Relaxed structures: ScWN3

In ScWN3, a fraction x of the Sc atoms was replaced by In. Every composition used one cell of 10 atoms with 2 of these sites, and the atoms and the lattice relaxed.

ScWN3 (P21/m), relaxed in PBEsol:
{"group": "P2_1/m", "cell": {"a": 5.294, "b": 3.447, "c": 7.883, "beta": 107.87}, "sites": [["N", "2e", 0.2055, 0.75, 0.6052], ["N", "2e", 0.215, 0.25, 0.2417], ["N", "2e", 0.3691, 0.25, 0.8879], ["Sc", "2e", 0.028, 0.75, 0.3276], ["W", "2e", 0.4828, 0.75, 0.8169]]}

ScWN3 (P21/m), relaxed in r2SCAN:
{"group": "P2_1/m", "cell": {"a": 5.319, "b": 3.466, "c": 7.907, "beta": 107.91}, "sites": [["N", "2e", 0.2062, 0.75, 0.606], ["N", "2e", 0.217, 0.25, 0.241], ["N", "2e", 0.3709, 0.25, 0.8871], ["Sc", "2e", 0.029, 0.75, 0.3276], ["W", "2e", 0.4823, 0.75, 0.8165]]}

ScInW2N6 (Pm), relaxed in r2SCAN:
{"group": "Pm", "cell": {"a": 5.341, "b": 3.496, "c": 7.956, "beta": 107.82}, "sites": [["In", "1b", 0.048, 0.5, 0.3286], ["N", "1a", 0.2068, 0, 0.2279], ["N", "1a", 0.3762, 0, 0.8857], ["N", "1a", 0.7809, 0, 0.3975], ["N", "1b", 0.2085, 0.5, 0.61], ["N", "1b", 0.6129, 0.5, 0.1081], ["N", "1b", 0.7877, 0.5, 0.7633], ["Sc", "1a", 0.9727, 0, 0.6772], ["W", "1a", 0.5208, 0, 0.1836], ["W", "1b", 0.4856, 0.5, 0.8181]]}
